Relaxed structures: Cd3S2Se

Biaxial strain was applied to Cd3S2Se in the (100) plane. Positive strain is tensile. Indices refer to the conventional cell of the ordered crystal (Cm). On the hexagonal axes of the simpler crystal in which S and Se aren't told apart, (100) is of the type {10-12}. The atoms and the rest of the lattice relaxed, so that the only stress is the imposed one.

Cd3S2Se (Cm), relaxed in LDA (CP2K):
{"group": "Cm", "cell": {"a": 15.374, "b": 4.159, "c": 9.899, "beta": 105.44}, "sites": [["Cd", "2a", 0.058, 0, 0.6144], ["Cd", "2a", 0.118, 0, 0.2266], ["Cd", "2a", 0.2225, 0.5, 0.9449], ["Cd", "2a", 0.2731, 0.5, 0.5621], ["Cd", "2a", 0.3867, 0, 0.2723], ["Cd", "2a", 0.4434, 0, 0.8781], ["S", "2a", 0.0717, 0.5, 0.7633], ["S", "2a", 0.1805, 0, 0.4888], ["S", "2a", 0.2366, 0, 0.0929], ["S", "2a", 0.347, 0.5, 0.8207], ["Se", "2a", 0.0159, 0.5, 0.1485], ["Se", "2a", 0.4006, 0.5, 0.4334]]}

Cd3S2Se (Cm), -0.75% biaxial strain in the (100) plane, relaxed in PBEsol (VASP):
{"group": "Cm", "cell": {"a": 15.57, "b": 4.157, "c": 9.884, "beta": 104.94}, "sites": [["Cd", "2a", 0.0583, 0, 0.6145], ["Cd", "2a", 0.1182, 0, 0.2263], ["Cd", "2a", 0.222, 0.5, 0.9443], ["Cd", "2a", 0.2726, 0.5, 0.562], ["Cd", "2a", 0.3861, 0, 0.2711], ["Cd", "2a", 0.4428, 0, 0.8766], ["S", "2a", 0.0724, 0.5, 0.7649], ["S", "2a", 0.1804, 0, 0.4887], ["S", "2a", 0.2373, 0, 0.094], ["S", "2a", 0.3466, 0.5, 0.8205], ["Se", "2a", 0.0158, 0.5, 0.1477], ["Se", "2a", 0.4015, 0.5, 0.4354]]}

Cd3S2Se (Cm), -0.75% biaxial strain in the (100) plane, relaxed in LDA (CP2K):
{"group": "Cm", "cell": {"a": 15.492, "b": 4.128, "c": 9.824, "beta": 105.11}, "sites": [["Cd", "2a", 0.0581, 0, 0.6137], ["Cd", "2a", 0.1177, 0, 0.2257], ["Cd", "2a", 0.2222, 0.5, 0.9441], ["Cd", "2a", 0.2731, 0.5, 0.5615], ["Cd", "2a", 0.3865, 0, 0.2716], ["Cd", "2a", 0.4432, 0, 0.8773], ["S", "2a", 0.0722, 0.5, 0.7648], ["S", "2a", 0.1803, 0, 0.4886], ["S", "2a", 0.2372, 0, 0.0945], ["S", "2a", 0.3467, 0.5, 0.8207], ["Se", "2a", 0.0155, 0.5, 0.1483], ["Se", "2a", 0.4014, 0.5, 0.4353]]}

Cd3S2Se (Cm), -1.5% biaxial strain in the (100) plane, relaxed in PBEsol (VASP):
{"group": "Cm", "cell": {"a": 15.69, "b": 4.126, "c": 9.809, "beta": 104.63}, "sites": [["Cd", "2a", 0.0583, 0, 0.6137], ["Cd", "2a", 0.1179, 0, 0.2254], ["Cd", "2a", 0.2218, 0.5, 0.9434], ["Cd", "2a", 0.2727, 0.5, 0.5614], ["Cd", "2a", 0.3859, 0, 0.2704], ["Cd", "2a", 0.4427, 0, 0.8758], ["S", "2a", 0.0728, 0.5, 0.7664], ["S", "2a", 0.1803, 0, 0.4885], ["S", "2a", 0.2378, 0, 0.0956], ["S", "2a", 0.3464, 0.5, 0.8206], ["Se", "2a", 0.0154, 0.5, 0.1477], ["Se", "2a", 0.4022, 0.5, 0.4372]]}

Cd3S2Se (Cm), -1.5% biaxial strain in the (100) plane, relaxed in LDA (CP2K):
{"group": "Cm", "cell": {"a": 15.609, "b": 4.097, "c": 9.75, "beta": 104.8}, "sites": [["Cd", "2a", 0.058, 0, 0.6129], ["Cd", "2a", 0.1175, 0, 0.2248], ["Cd", "2a", 0.222, 0.5, 0.9432], ["Cd", "2a", 0.2731, 0.5, 0.5609], ["Cd", "2a", 0.3862, 0, 0.2709], ["Cd", "2a", 0.4431, 0, 0.8766], ["S", "2a", 0.0726, 0.5, 0.7663], ["S", "2a", 0.1801, 0, 0.4884], ["S", "2a", 0.2376, 0, 0.0959], ["S", "2a", 0.3465, 0.5, 0.8208], ["Se", "2a", 0.0151, 0.5, 0.1483], ["Se", "2a", 0.402, 0.5, 0.4371]]}

Cd3S2Se (Cm), -2.25% biaxial strain in the (100) plane, relaxed in PBEsol (VASP):
{"group": "Cm", "cell": {"a": 15.811, "b": 4.094, "c": 9.735, "beta": 104.35}, "sites": [["Cd", "2a", 0.0583, 0, 0.6127], ["Cd", "2a", 0.1176, 0, 0.2245], ["Cd", "2a", 0.2215, 0.5, 0.9425], ["Cd", "2a", 0.2728, 0.5, 0.5609], ["Cd", "2a", 0.3855, 0, 0.2695], ["Cd", "2a", 0.4426, 0, 0.875], ["S", "2a", 0.0731, 0.5, 0.7678], ["S", "2a", 0.1802, 0, 0.4884], ["S", "2a", 0.2382, 0, 0.097], ["S", "2a", 0.3462, 0.5, 0.8208], ["Se", "2a", 0.0151, 0.5, 0.1477], ["Se", "2a", 0.4029, 0.5, 0.439]]}

Cd3S2Se (Cm), -2.25% biaxial strain in the (100) plane, relaxed in LDA (CP2K):
{"group": "Cm", "cell": {"a": 15.728, "b": 4.066, "c": 9.676, "beta": 104.52}, "sites": [["Cd", "2a", 0.058, 0, 0.6119], ["Cd", "2a", 0.1173, 0, 0.224], ["Cd", "2a", 0.2217, 0.5, 0.9422], ["Cd", "2a", 0.2732, 0.5, 0.5604], ["Cd", "2a", 0.3859, 0, 0.27], ["Cd", "2a", 0.4431, 0, 0.8759], ["S", "2a", 0.0729, 0.5, 0.7677], ["S", "2a", 0.1801, 0, 0.4884], ["S", "2a", 0.238, 0, 0.0973], ["S", "2a", 0.3464, 0.5, 0.821], ["Se", "2a", 0.0148, 0.5, 0.1484], ["Se", "2a", 0.4027, 0.5, 0.4388]]}

Cd3S2Se (Cm), -2.25% biaxial strain in the (100) plane, other dimensions held, relaxed in PBEsol (VASP):
{"group": "Cm", "cell": {"a": 15.428, "b": 4.094, "c": 9.735, "beta": 104.94}, "sites": [["Cd", "2a", 0.0579, 0, 0.6136], ["Cd", "2a", 0.1186, 0, 0.2262], ["Cd", "2a", 0.2218, 0.5, 0.944], ["Cd", "2a", 0.2724, 0.5, 0.5625], ["Cd", "2a", 0.3865, 0, 0.2704], ["Cd", "2a", 0.4428, 0, 0.8754], ["S", "2a", 0.0725, 0.5, 0.7652], ["S", "2a", 0.1802, 0, 0.489], ["S", "2a", 0.2375, 0, 0.0946], ["S", "2a", 0.3466, 0.5, 0.8216], ["Se", "2a", 0.0159, 0.5, 0.1473], ["Se", "2a", 0.4012, 0.5, 0.4362]]}

Cd3S2Se (Cm), -2.25% biaxial strain in the (100) plane, other dimensions held, relaxed in LDA (CP2K):
{"group": "Cm", "cell": {"a": 15.35, "b": 4.066, "c": 9.676, "beta": 105.11}, "sites": [["Cd", "2a", 0.0576, 0, 0.6129], ["Cd", "2a", 0.1181, 0, 0.2254], ["Cd", "2a", 0.2222, 0.5, 0.9438], ["Cd", "2a", 0.2728, 0.5, 0.5619], ["Cd", "2a", 0.3869, 0, 0.2711], ["Cd", "2a", 0.4433, 0, 0.8761], ["S", "2a", 0.0724, 0.5, 0.7653], ["S", "2a", 0.18, 0, 0.4888], ["S", "2a", 0.2375, 0, 0.095], ["S", "2a", 0.3468, 0.5, 0.8216], ["Se", "2a", 0.0155, 0.5, 0.1479], ["Se", "2a", 0.401, 0.5, 0.4362]]}
